Relaxed structures: FeCoNi

Films of FeCoNi with (001) faces were cut to different thicknesses. Each has the bulk's composition, and bare surfaces. Indices refer to the conventional cell of the ordered crystal (P2/m). The in-plane lattice was held at the bulk's, and all atoms relaxed.

FeCoNi (P2/m), spin-polarized, relaxed in PBE (VASP):
{"group": "P2/m", "cell": {"a": 4.115, "b": 2.709, "c": 6.155, "beta": 99.86}, "sites": [["Co", "2m", 0.2882, 0, 0.6615], ["Fe", "2n", 0.2094, 0.5, 0.3304], ["Ni", "1a", 0, 0, 0], ["Ni", "1e", 0.5, 0.5, 0]]}

The (001) surface of FeCoNi (P2/m), 6.1 Å film, spin-polarized, relaxed in PBE (VASP):
6
Lattice="2.7094 0 0 0 4.1151 0 0 0 17.1119" pbc="T T F"
Fe 1.355 2.571 6.526
Co 0 0.511 6.579
Ni 1.355 1.026 8.556
Ni 0 3.084 8.556
Co 0 1.541 10.533
Fe 1.355 3.596 10.586

The (001) surface of FeCoNi (P2/m), 12.2 Å film, spin-polarized, relaxed in PBE (VASP):
12
Lattice="2.7094 0 0 0 4.1151 0 0 0 23.1873" pbc="T T F"
Fe 1.355 2.604 6.51
Co 0 0.552 6.609
Ni 0 3.094 8.528
Ni 1.355 1.049 8.577
Fe 1.355 3.6 10.55
Co 0 1.548 10.636
Fe 1.355 1.536 12.638
Co 0 3.588 12.551
Ni 1.355 4.087 14.61
Ni 0 2.042 14.659
Co 0 0.469 16.578
Fe 1.355 2.532 16.677

The (001) surface of FeCoNi (P2/m), 18.2 Å film, spin-polarized, relaxed in PBE (VASP):
18
Lattice="2.7094 0 0 0 4.1151 0 0 0 29.2627" pbc="T T F"
Fe 1.355 2.61 6.507
Co 0 0.558 6.606
Ni 0 3.102 8.53
Ni 1.355 1.055 8.575
Co 0 1.567 10.635
Fe 1.355 3.618 10.553
Fe 1.355 1.542 12.629
Co 0 3.6 12.576
Ni 0 2.052 14.631
Ni 1.355 4.11 14.631
Fe 1.355 2.562 16.634
Co 0 0.505 16.687
Co 0 2.538 18.628
Fe 1.355 0.486 18.71
Ni 0 1.003 20.732
Ni 1.355 3.049 20.688
Co 0 3.546 22.657
Fe 1.355 1.494 22.756
